Relaxed structures: Co2NiCu3

The amount of Fe in Co2NiCu3 was varied, by putting it in place of one Cu atom (site 1 of 6) in cells of 36 and 12 atoms. In each cell the atoms and the lattice relaxed.

Co2NiCu3 (P3m1), spin-polarized, relaxed in r2SCAN:
{"group": "P3m1", "cell": {"a": 2.481, "c": 24.975}, "sites": [["Co", "1a", 0, 0, 0.9165], ["Co", "1b", "1/3", "2/3", 0.1697], ["Co", "1b", "1/3", "2/3", 0.3302], ["Co", "1b", "1/3", "2/3", 0.4995], ["Cu", "1a", 0, 0, 0.5838], ["Cu", "1b", "1/3", "2/3", 0.0009], ["Cu", "1b", "1/3", "2/3", 0.6678], ["Cu", "1b", "1/3", "2/3", 0.8321], ["Cu", "1c", "2/3", "1/3", 0.0853], ["Cu", "1c", "2/3", "1/3", 0.4149], ["Ni", "1a", 0, 0, 0.2496], ["Ni", "1c", "2/3", "1/3", 0.7497]]}

Co2NiCu3 (P3m1), spin-polarized, relaxed in r2SCAN+rVV10:
{"group": "P3m1", "cell": {"a": 2.472, "c": 24.866}, "sites": [["Co", "1a", 0, 0, 0.9165], ["Co", "1b", "1/3", "2/3", 0.1696], ["Co", "1b", "1/3", "2/3", 0.3303], ["Co", "1b", "1/3", "2/3", 0.4995], ["Cu", "1a", 0, 0, 0.5838], ["Cu", "1b", "1/3", "2/3", 0.0009], ["Cu", "1b", "1/3", "2/3", 0.6678], ["Cu", "1b", "1/3", "2/3", 0.8321], ["Cu", "1c", "2/3", "1/3", 0.0852], ["Cu", "1c", "2/3", "1/3", 0.4149], ["Ni", "1a", 0, 0, 0.2496], ["Ni", "1c", "2/3", "1/3", 0.7498]]}

Co2NiCu3 (P3m1), spin-polarized, relaxed in HSE06:
{"group": "P3m1", "cell": {"a": 2.505, "c": 25.778}, "sites": [["Co", "1a", 0, 0, 0.9167], ["Co", "1b", "1/3", "2/3", 0.1671], ["Co", "1b", "1/3", "2/3", 0.3315], ["Co", "1b", "1/3", "2/3", 0.5006], ["Cu", "1a", 0, 0, 0.5843], ["Cu", "1b", "1/3", "2/3", 0.0002], ["Cu", "1b", "1/3", "2/3", 0.6676], ["Cu", "1b", "1/3", "2/3", 0.8328], ["Cu", "1c", "2/3", "1/3", 0.0837], ["Cu", "1c", "2/3", "1/3", 0.4161], ["Ni", "1a", 0, 0, 0.2492], ["Ni", "1c", "2/3", "1/3", 0.7502]]}

Co2NiCu3 (P3m1), spin-polarized, relaxed in HISS:
{"group": "P3m1", "cell": {"a": 2.585, "c": 25.352}, "sites": [["Co", "1a", 0, 0, 0.9169], ["Co", "1b", "1/3", "2/3", 0.1675], ["Co", "1b", "1/3", "2/3", 0.3335], ["Co", "1b", "1/3", "2/3", 0.4999], ["Cu", "1a", 0, 0, 0.5832], ["Cu", "1b", "1/3", "2/3", 0.0014], ["Cu", "1b", "1/3", "2/3", 0.6658], ["Cu", "1b", "1/3", "2/3", 0.831], ["Cu", "1c", "2/3", "1/3", 0.0842], ["Cu", "1c", "2/3", "1/3", 0.4166], ["Ni", "1a", 0, 0, 0.2517], ["Ni", "1c", "2/3", "1/3", 0.7481]]}

Fe substituting for Cu (site 1 of 6) in Co2NiCu3 (P3m1), 5.56% Fe, spin-polarized, relaxed in r2SCAN:
{"group": "P31m", "cell": {"a": 4.302, "c": 24.909}, "sites": [["Co", "1a", 0, 0, 0.5003], ["Co", "1a", 0, 0, 0.6699], ["Co", "1a", 0, 0, 0.8312], ["Co", "2b", "1/3", "2/3", 0.5003], ["Co", "2b", "1/3", "2/3", 0.67], ["Co", "2b", "1/3", "2/3", 0.8306], ["Co", "3c", 0, 0.3376, 0.0828], ["Cu", "1a", 0, 0, 0.1667], ["Cu", "1a", 0, 0, 0.3317], ["Cu", "2b", "1/3", "2/3", 0.1676], ["Cu", "2b", "1/3", "2/3", 0.3316], ["Cu", "2b", "1/3", "2/3", 0.9986], ["Cu", "3c", 0, 0.3335, 0.4158], ["Cu", "3c", 0, 0.6667, 0.585], ["Cu", "3c", 0, 0.6678, 0.9154], ["Fe", "1a", 0, 0, 0.0056], ["Ni", "3c", 0, 0.3331, 0.7505], ["Ni", "3c", 0, 0.6675, 0.2495]]}

Fe substituting for Cu (site 1 of 6) in Co2NiCu3 (P3m1), 5.56% Fe, spin-polarized, relaxed in PBEsol:
{"group": "P31m", "cell": {"a": 4.281, "c": 24.598}, "sites": [["Co", "1a", 0, 0, 0.5011], ["Co", "1a", 0, 0, 0.67], ["Co", "1a", 0, 0, 0.8305], ["Co", "2b", "1/3", "2/3", 0.5011], ["Co", "2b", "1/3", "2/3", 0.67], ["Co", "2b", "1/3", "2/3", 0.8301], ["Co", "3c", 0, 0.6614, 0.0822], ["Cu", "1a", 0, 0, 0.1658], ["Cu", "1a", 0, 0, 0.3323], ["Cu", "2b", "1/3", "2/3", 0.1668], ["Cu", "2b", "1/3", "2/3", 0.3322], ["Cu", "2b", "1/3", "2/3", 0.9987], ["Cu", "3c", 0, 0.3319, 0.9148], ["Cu", "3c", 0, 0.3333, 0.5853], ["Cu", "3c", 0, 0.6666, 0.4172], ["Fe", "1a", 0, 0, 0.0054], ["Ni", "3c", 0, 0.3327, 0.2494], ["Ni", "3c", 0, 0.6667, 0.7502]]}

Fe substituting for Cu (site 1 of 6) in Co2NiCu3 (P3m1), 5.56% Fe, spin-polarized, relaxed in r2SCAN+rVV10:
{"group": "P31m", "cell": {"a": 4.287, "c": 24.8}, "sites": [["Co", "1a", 0, 0, 0.1688], ["Co", "1a", 0, 0, 0.3302], ["Co", "1a", 0, 0, 0.4997], ["Co", "2b", "1/3", "2/3", 0.1694], ["Co", "2b", "1/3", "2/3", 0.3301], ["Co", "2b", "1/3", "2/3", 0.4997], ["Co", "3c", 0, 0.3373, 0.9171], ["Cu", "1a", 0, 0, 0.6682], ["Cu", "1a", 0, 0, 0.8332], ["Cu", "2b", "1/3", "2/3", 0.0014], ["Cu", "2b", "1/3", "2/3", 0.6683], ["Cu", "2b", "1/3", "2/3", 0.8324], ["Cu", "3c", 0, 0.3335, 0.5842], ["Cu", "3c", 0, 0.6667, 0.415], ["Cu", "3c", 0, 0.6678, 0.0846], ["Fe", "1a", 0, 0, 0.9948], ["Ni", "3c", 0, 0.3331, 0.2495], ["Ni", "3c", 0, 0.6673, 0.7505]]}

Fe substituting for Cu (site 1 of 6) in Co2NiCu3 (P3m1), 16.7% Fe, spin-polarized, relaxed in r2SCAN (doubtful):
12
Lattice="2.4798 0 0 -1.2399 2.1476 0 0 0 25.0727" pbc="T T T"
Fe 0 1.432 0.008
Cu 1.24 0.716 2.161
Co 0 1.432 4.277
Ni 0 0 6.288
Co 0 1.432 8.297
Cu 1.24 0.716 10.412
Co 0 1.432 12.527
Cu 0 0 14.635
Cu 0 1.432 16.733
Ni 1.24 0.716 18.781
Cu 0 1.432 20.834
Co 0 0 22.947

Fe substituting for Cu (site 1 of 6) in Co2NiCu3 (P3m1), 16.7% Fe, spin-polarized, relaxed in PBEsol:
12
Lattice="2.4643 0 0 -1.2322 2.1342 0 0 0 24.5873" pbc="T T T"
Cu 1.232 0.711 2.068
Co 0 1.423 4.159
Ni 0 0 6.133
Co 0 1.423 8.108
Cu 1.232 0.711 10.196
Co 0 1.423 12.268
Cu 0 0 14.336
Cu 0 1.423 16.427
Ni 1.232 0.711 18.468
Cu 0 1.423 20.514
Co 0 0 22.59
Fe 0 1.423 24.549

Fe substituting for Cu (site 1 of 6) in Co2NiCu3 (P3m1), 16.7% Fe, spin-polarized, relaxed in r2SCAN+rVV10:
12
Lattice="2.4711 0 0 -1.2356 2.1401 0 0 0 24.9598" pbc="T T T"
Fe 0 1.427 0.008
Cu 1.236 0.713 2.151
Co 0 1.427 4.256
Ni 0 0 6.26
Co 0 1.427 8.262
Cu 1.236 0.713 10.367
Co 0 1.427 12.471
Cu 0 0 14.569
Cu 0 1.427 16.657
Ni 1.236 0.713 18.696
Cu 0 1.427 20.74
Co 0 0 22.842

Fe substituting for Cu (site 1 of 6) in Co2NiCu3 (P3m1), 16.7% Fe, spin-polarized, relaxed in HSE06:
12
Lattice="2.503 0 0 -1.2515 2.1677 0 0 0 25.9399" pbc="T T T"
Fe 0 1.445 0.001
Cu 1.252 0.723 2.209
Co 0 1.445 4.382
Ni 0 0 6.505
Co 0 1.445 8.63
Cu 1.252 0.723 10.808
Co 0 1.445 12.988
Cu 0 0 15.145
Cu 0 1.445 17.294
Ni 1.252 0.723 19.431
Cu 0 1.445 21.557
Co 0 0 23.719
